Relaxed structures: Ir2CuZn

In Ir2CuZn, every Ir atom was replaced by Ru, Pd or Ag. Each began in the structure of Ir2CuZn, and the atoms and the lattice relaxed within its symmetry.

Ir2CuZn (P4mm), relaxed in PBEsol (our DFT code):
{"group": "P4mm", "cell": {"a": 2.708, "c": 7.238}, "sites": [["Cu", "1a", 0, 0, 0.5028], ["Ir", "1a", 0, 0, 0.9991], ["Ir", "1b", 0.5, 0.5, 0.2512], ["Zn", "1b", 0.5, 0.5, 0.74]]}

Ir2CuZn (P4mm), relaxed in rev-vdW-DF2 (Quantum ESPRESSO):
{"group": "P4mm", "cell": {"a": 2.731, "c": 7.243}, "sites": [["Cu", "1a", 0, 0, 0.5037], ["Ir", "1a", 0, 0, 0.9977], ["Ir", "1b", 0.5, 0.5, 0.2521], ["Zn", "1b", 0.5, 0.5, 0.7397]]}

Ir2CuZn (P4mm), relaxed in OFR2 (VASP):
{"group": "P4mm", "cell": {"a": 2.714, "c": 7.238}, "sites": [["Cu", "1a", 0, 0, 0.5029], ["Ir", "1a", 0, 0, 0.9984], ["Ir", "1b", 0.5, 0.5, 0.2518], ["Zn", "1b", 0.5, 0.5, 0.74]]}

Ir2CuZn (P4mm), relaxed in r2SCAN+rVV10 (our DFT code):
{"group": "P4mm", "cell": {"a": 2.714, "c": 7.211}, "sites": [["Cu", "1a", 0, 0, 0.5035], ["Ir", "1a", 0, 0, 0.9983], ["Ir", "1b", 0.5, 0.5, 0.2516], ["Zn", "1b", 0.5, 0.5, 0.7397]]}

Ir2CuZn (P4mm), relaxed in HSE06 (our DFT code):
{"group": "P4mm", "cell": {"a": 2.715, "c": 7.36}, "sites": [["Cu", "1a", 0, 0, 0.4988], ["Ir", "1a", 0, 0, 0.0025], ["Ir", "1b", 0.5, 0.5, 0.2463], ["Zn", "1b", 0.5, 0.5, 0.7455]]}

Ir2CuZn (P4mm), relaxed in LDA (SIESTA) (doubtful: it relaxed to a cell whose proportions differ from the given one's by over 8%):
{"group": "P4mm", "cell": {"a": 2.748, "c": 6.758}, "sites": [["Cu", "1a", 0, 0, 0.5107], ["Ir", "1a", 0, 0, 0.991], ["Ir", "1b", 0.5, 0.5, 0.2583], ["Zn", "1b", 0.5, 0.5, 0.7331]]}

Ru2CuZn (P4mm), relaxed in rev-vdW-DF2 (Quantum ESPRESSO):
{"group": "P4mm", "cell": {"a": 2.757, "c": 6.904}, "sites": [["Cu", "1a", 0, 0, 0.5058], ["Ru", "1a", 0, 0, 0.004], ["Ru", "1b", 0.5, 0.5, 0.2452], ["Zn", "1b", 0.5, 0.5, 0.7381]]}

Ru2CuZn (P4mm), relaxed in OFR2 (VASP):
{"group": "P4mm", "cell": {"a": 2.745, "c": 6.868}, "sites": [["Cu", "1a", 0, 0, 0.506], ["Ru", "1a", 0, 0, 0.004], ["Ru", "1b", 0.5, 0.5, 0.2456], ["Zn", "1b", 0.5, 0.5, 0.7375]]}

Ru2CuZn (P4mm), relaxed in r2SCAN+rVV10 (our DFT code):
{"group": "P4mm", "cell": {"a": 2.75, "c": 6.82}, "sites": [["Cu", "1a", 0, 0, 0.5072], ["Ru", "1a", 0, 0, 0.0034], ["Ru", "1b", 0.5, 0.5, 0.2458], ["Zn", "1b", 0.5, 0.5, 0.7367]]}

Ru2CuZn (P4mm), relaxed in HSE06 (our DFT code):
{"group": "P4mm", "cell": {"a": 2.754, "c": 6.908}, "sites": [["Cu", "1a", 0, 0, 0.5035], ["Ru", "1a", 0, 0, 0.0074], ["Ru", "1b", 0.5, 0.5, 0.2408], ["Zn", "1b", 0.5, 0.5, 0.7415]]}

Ru2CuZn (P4mm), relaxed in LDA (SIESTA):
{"group": "P4mm", "cell": {"a": 2.736, "c": 6.689}, "sites": [["Cu", "1a", 0, 0, 0.5092], ["Ru", "1a", 0, 0, 0.0015], ["Ru", "1b", 0.5, 0.5, 0.248], ["Zn", "1b", 0.5, 0.5, 0.7346]]}

Pd2CuZn (P4mm), unstable to distortion according to a learned potential, relaxed in OFR2 (VASP):
{"group": "P4mm", "cell": {"a": 2.892, "c": 6.407}, "sites": [["Cu", "1a", 0, 0, 0.5113], ["Pd", "1a", 0, 0, 0.977], ["Pd", "1b", 0.5, 0.5, 0.2702], ["Zn", "1b", 0.5, 0.5, 0.7347]]}

Pd2CuZn (P4mm), unstable to distortion according to a learned potential, relaxed in r2SCAN+rVV10 (our DFT code) (doubtful: it relaxed to a cell whose proportions differ from the given one's by over 8%):
{"group": "P4mm", "cell": {"a": 2.976, "c": 6.071}, "sites": [["Cu", "1a", 0, 0, 0.5121], ["Pd", "1a", 0, 0, 0.9747], ["Pd", "1b", 0.5, 0.5, 0.2725], ["Zn", "1b", 0.5, 0.5, 0.7339]]}

Pd2CuZn (P4mm), unstable to distortion according to a learned potential, relaxed in LDA (SIESTA):
{"group": "P4mm", "cell": {"a": 2.865, "c": 6.26}, "sites": [["Cu", "1a", 0, 0, 0.5117], ["Pd", "1a", 0, 0, 0.9774], ["Pd", "1b", 0.5, 0.5, 0.2698], ["Zn", "1b", 0.5, 0.5, 0.7342]]}

Ag2CuZn (P4mm), relaxed in OFR2 (VASP):
{"group": "P4mm", "cell": {"a": 2.875, "c": 7.063}, "sites": [["Ag", "1a", 0, 0, 0.9809], ["Ag", "1b", 0.5, 0.5, 0.2707], ["Cu", "1a", 0, 0, 0.5176], ["Zn", "1b", 0.5, 0.5, 0.724]]}

Ag2CuZn (P4mm), relaxed in r2SCAN+rVV10 (our DFT code):
{"group": "P4mm", "cell": {"a": 2.906, "c": 6.935}, "sites": [["Ag", "1a", 0, 0, 0.9795], ["Ag", "1b", 0.5, 0.5, 0.2718], ["Cu", "1a", 0, 0, 0.5197], ["Zn", "1b", 0.5, 0.5, 0.7222]]}

Ag2CuZn (P4mm), relaxed in HSE06 (our DFT code):
{"group": "P4mm", "cell": {"a": 2.97, "c": 6.978}, "sites": [["Ag", "1a", 0, 0, 0.9805], ["Ag", "1b", 0.5, 0.5, 0.2714], ["Cu", "1a", 0, 0, 0.5181], ["Zn", "1b", 0.5, 0.5, 0.7233]]}

Ag2CuZn (P4mm), relaxed in LDA (SIESTA):
{"group": "P4mm", "cell": {"a": 2.871, "c": 6.728}, "sites": [["Ag", "1a", 0, 0, 0.9796], ["Ag", "1b", 0.5, 0.5, 0.2716], ["Cu", "1a", 0, 0, 0.5196], ["Zn", "1b", 0.5, 0.5, 0.7224]]}

Ag2CuZn (P4mm), held on the lattice of Ir2CuZn, relaxed in PBEsol (our DFT code):
{"group": "P4mm", "cell": {"a": 2.708, "c": 7.238}, "sites": [["Ag", "1a", 0, 0, 0.9831], ["Ag", "1b", 0.5, 0.5, 0.2679], ["Cu", "1a", 0, 0, 0.5148], ["Zn", "1b", 0.5, 0.5, 0.7275]]}

Ag2CuZn (P4mm), held on the lattice of Ir2CuZn, relaxed in OFR2 (VASP):
{"group": "P4mm", "cell": {"a": 2.714, "c": 7.238}, "sites": [["Ag", "1a", 0, 0, 0.9831], ["Ag", "1b", 0.5, 0.5, 0.268], ["Cu", "1a", 0, 0, 0.515], ["Zn", "1b", 0.5, 0.5, 0.7271]]}

Ag2CuZn (P4mm), held on the lattice of Ir2CuZn, relaxed in r2SCAN+rVV10 (our DFT code):
{"group": "P4mm", "cell": {"a": 2.714, "c": 7.21}, "sites": [["Ag", "1a", 0, 0, 0.9824], ["Ag", "1b", 0.5, 0.5, 0.2685], ["Cu", "1a", 0, 0, 0.5159], ["Zn", "1b", 0.5, 0.5, 0.7264]]}

Ag2CuZn (P4mm), held on the lattice of Ir2CuZn, relaxed in HSE06 (our DFT code):
{"group": "P4mm", "cell": {"a": 2.715, "c": 7.36}, "sites": [["Ag", "1a", 0, 0, 0.9839], ["Ag", "1b", 0.5, 0.5, 0.2674], ["Cu", "1a", 0, 0, 0.514], ["Zn", "1b", 0.5, 0.5, 0.7279]]}

Ag2CuZn (P4mm), held on the lattice of Ir2CuZn, relaxed in LDA (SIESTA) (doubtful: it relaxed to a cell whose proportions differ from the given one's by over 8%):
{"group": "P4mm", "cell": {"a": 2.748, "c": 6.757}, "sites": [["Ag", "1a", 0, 0, 0.9802], ["Ag", "1b", 0.5, 0.5, 0.2702], ["Cu", "1a", 0, 0, 0.5185], ["Zn", "1b", 0.5, 0.5, 0.7243]]}
